Crystal record: In4SeS3 (Pm-3m)

In4SeS3 was modelled from InTe (Fm-3m) by replacing Te by Se, then replacing 75% of the Se by S in an ordered pattern.

r2SCAN: meta-GGA DFT (our DFT code), gave the structure
PBEsol: plane-wave DFT (our DFT code), relaxed for itself
PET-MAD-S 1.6: machine-learned potential, relaxed for itself

Computing times, on virtual CPUs of a shared Intel Xeon (Granite Rapids) server
Method | k-points | One run
r2SCAN (our DFT code) | 7×7×7 | 72 s on 1 CPU
PBEsol (our DFT code) | 7×7×7 | 48 s on 1 CPU
SCAN (VASP) | 7×7×7 | not given
PET-MAD-S 1.6 | n/a | under 1 s on 1 CPU
One run is the wall time to compute the 8-atom cell from scratch, at fixed geometry with those k-points, plus any analysis of its bands, orbitals and charges, which differs between methods.

A machine-learned potential finds that this structure, once disturbed, distorts and gains at least 43 meV per atom. The formation energy's elemental references include the S8 molecule. The density of states is a broadened average over interpolated bands, and can be 20% or more from the value at the Fermi level itself. The k-mesh alone can make changes of about 3% in the density of states, so its trend here is hardly resolved.

{"space_group": "Pm-3m (No. 221)", "abc_angstrom": [5.701, 5.701, 5.701], "angles": [90, 90, 90], "sites": [["In", "3d", 0, 0, 0.5], ["In", "1b", 0.5, 0.5, 0.5], ["S", "3c", 0, 0.5, 0.5], ["Se", "1a", 0, 0, 0]]}

At 0 K, r2SCAN finds no imaginary vibration at the zone centre, though PET-MAD-S 1.6 finds it unstable, with imaginary vibration in a supercell of 64 atoms (down to 173i cm⁻¹).

Property | r2SCAN | PBEsol | PET-MAD-S 1.6
Formation energy (eV/atom) | −0.543 | −0.443 | −0.566
Volume per atom (Å³) | 23.17 | 22.56 | 23.16
Bulk modulus (GPa) | n/a | 64 | 56
Density of states within 0.4 eV of E_F (states/eV per atom) | 0.42 | 0.44 | n/a
Shear modulus (GPa) | n/a | 15 | 24
Debye temperature from elasticity (K) | n/a | 191 | 239

It has no band gap in r2SCAN, and the states at the Fermi level are mainly In s and S p.